Relaxed structures: HfCo2Si

A uniaxial stress strained HfCo2Si along [110]. Positive strain is tensile. Indices refer to the conventional cell of the ordered crystal (P4/mmm). The atoms and the rest of the lattice relaxed, so that the only stress is the imposed one.

HfCo2Si (P4/mmm), relaxed in PBEsol (VASP):
{"group": "P4/mmm", "cell": {"a": 2.776, "c": 6.47}, "sites": [["Co", "2g", 0, 0, 0.2036], ["Hf", "1d", 0.5, 0.5, 0.5], ["Si", "1c", 0.5, 0.5, 0]]}

HfCo2Si (P4/mmm), -1% uniaxial strain along [110], relaxed in PBEsol (VASP):
{"group": "Cmmm", "cell": {"a": 3.887, "b": 3.941, "c": 6.489}, "sites": [["Co", "4k", 0, 0, 0.2034], ["Hf", "2c", 0, 0.5, 0.5], ["Si", "2b", 0, 0.5, 0]]}

HfCo2Si (P4/mmm), -0.5% uniaxial strain along [110], relaxed in PBEsol (VASP):
{"group": "Cmmm", "cell": {"a": 3.906, "b": 3.933, "c": 6.48}, "sites": [["Co", "4k", 0, 0, 0.2035], ["Hf", "2c", 0, 0.5, 0.5], ["Si", "2b", 0, 0.5, 0]]}

HfCo2Si (P4/mmm), +0.5% uniaxial strain along [110], relaxed in PBEsol (VASP):
{"group": "Cmmm", "cell": {"a": 3.919, "b": 3.946, "c": 6.46}, "sites": [["Co", "4k", 0, 0, 0.2037], ["Hf", "2c", 0, 0.5, 0.5], ["Si", "2b", 0, 0.5, 0]]}

HfCo2Si (P4/mmm), +1% uniaxial strain along [110], relaxed in PBEsol (VASP):
{"group": "Cmmm", "cell": {"a": 3.913, "b": 3.965, "c": 6.451}, "sites": [["Co", "4k", 0, 0, 0.2038], ["Hf", "2c", 0, 0.5, 0.5], ["Si", "2b", 0, 0.5, 0]]}

HfCo2Si (P4/mmm), +1% uniaxial strain along [110], other dimensions held, relaxed in PBEsol (VASP):
{"group": "Cmmm", "cell": {"a": 3.926, "b": 3.965, "c": 6.47}, "sites": [["Co", "4k", 0, 0, 0.2036], ["Hf", "2c", 0, 0.5, 0.5], ["Si", "2b", 0, 0.5, 0]]}
